Computed properties of NaLiCuAs (Ama2)

This crystal was built from Na2CuAs (Cmcm) by replacing 50% of the Na by Li in an ordered pattern.

The geometry is from PBEsol (GPAW, 550 eV cutoff) under symmetry constraints. Single-point runs followed with the hybrid HSE06 (VASP). Values from PBEsol+U (VASP; U = 7 eV on Cu d) and the machine-learned potential PET-MAD-S 1.6 follow a separate relaxation.

Computing times, on virtual CPUs of a shared AMD EPYC server
Method | k-points | One run
PBEsol (GPAW) | 7×7×7 | 3.6 min on 2 CPUs
PBEsol+U (VASP) | 7×7×7 | not given
r2SCAN (GPAW) | 7×7×7 | 4.8 min on 8 CPUs
HSE06 (VASP) | 6×6×6 | not given
HSEsol (VASP) | 3×3×3 | not given
PET-MAD-S 1.6 | n/a | under 1 s on 1 CPU
One run is the wall time to compute the 8-atom cell from scratch, at fixed geometry with those k-points, plus any analysis of its bands, orbitals and charges, which differs between methods. HSE06 (VASP) takes its exact exchange from every second k-point along each axis. Semilocal runs correct the energies, forces and stresses of HSEsol (VASP) for a coarse k-mesh, and a single run's time leaves them out.

The crystal is orthorhombic (Ama2). Its primitive cell in extended XYZ format, in Å:
8
Lattice="4.1683 -3.4487 0 4.1683 3.4487 0 0 0 5.0902" pbc="T T T"
Li 5.632 -1.007 1.273
Li 5.632 1.007 3.818
Na 2.697 1.04 3.818
Na 2.697 -1.04 1.273
Cu 0.019 0 0
Cu 0.019 0 2.545
As 4.157 1.504 1.273
As 4.157 -1.504 3.818

At 0 K, PBEsol in the program VASP finds no imaginary vibration at the zone centre. Its PBEsol energy of mixing from Na2CuAs and Li2CuAs in the Cmcm structure is +37 meV/atom.

Property | Method and value
Band gap (eV) | PBEsol gives 0.29, HSE06 gives 0.97, PBEsol+U gives 0.56
Formation energy (eV/atom) | PBEsol gives −0.375, PET-MAD-S 1.6 gives −0.488
Volume per atom (Å³) | PBEsol gives 18.29, PBEsol+U gives 18.18, PET-MAD-S 1.6 gives 18.37
Bulk modulus (GPa) | PBEsol gives 38, PET-MAD-S 1.6 gives 36
Harmonic-mean electron mass (m_e) | PBEsol+U gives 0.370
Harmonic-mean hole mass (m_e) | PBEsol+U gives 0.45
Shear modulus (GPa) | PBEsol gives 19, PET-MAD-S 1.6 gives 17